Computed properties of BiAs7Se12 (Pm)

BiAs7Se12 was modelled from Bi2Se3 (Pnma) by replacing 87.5% of the Bi by As in an ordered pattern.

The geometry is from HSE06 (420 eV cutoff) under symmetry constraints. Values from r2SCAN and the machine-learned potential PET-OMAD-S follow a separate relaxation.

Computing times, on virtual CPUs of a shared AMD EPYC server
Method | k-points | One run
HSE06 | 2×5×2 | 2.4 min on 6 CPUs
r2SCAN | 2×5×2 | 96 s on 2 CPUs
r2SCANh | 1×3×1 | 63 s on 2 CPUs
PET-OMAD-S | n/a | under 1 s on 1 CPU
One run is the wall time to compute the 20-atom cell from scratch, at fixed geometry with those k-points, plus any analysis of its bands, orbitals and charges, which differs between methods.

A machine-learned potential finds that this structure, once disturbed, distorts and gains at least 13 meV per atom. Spin-orbit coupling is left out of the properties listed below, though the crystal holds Bi.

The crystal is monoclinic (Pm). Its primitive cell in POSCAR format:
BiAs7Se12
1.0
12.9068 0 0.0543
0 3.7497 0
0.0499 0 11.298
Se As Bi
12 7 1
Direct
0.0523 0.25 0.6244
0.9596 0.75 0.3711
0.453 0.75 0.1452
0.5426 0.25 0.8744
0.1977 0.25 0.3156
0.8132 0.75 0.6806
0.285 0.75 0.7993
0.6942 0.25 0.1763
0.3755 0.25 0.5457
0.6419 0.75 0.4483
0.1263 0.75 0.0548
0.873 0.25 0.943
0.0565 0.25 0.1777
0.949 0.75 0.8277
0.4356 0.75 0.6718
0.5665 0.25 0.3338
0.6122 0.75 0.0367
0.1246 0.75 0.4614
0.8855 0.25 0.5383
0.3558 0.25 0.974

At 0 K, PET-OMAD-S finds a vibration that is very soft or unstable.

Property | Method and value
Band gap (eV) | HSE06 gives 1.17, r2SCAN gives 0.81
Formation energy (eV/atom) | HSE06 gives −0.122, r2SCAN gives −0.129, PET-OMAD-S gives −0.130
Volume per atom (Å³) | HSE06 gives 27.34, r2SCAN gives 26.88, PET-OMAD-S gives 24.19
Harmonic-mean electron mass (m_e) | r2SCAN gives 0.297

In HSE06 the gap is indirect. PBEsol in a DFT program disagrees on the band gap, giving 0.31 eV.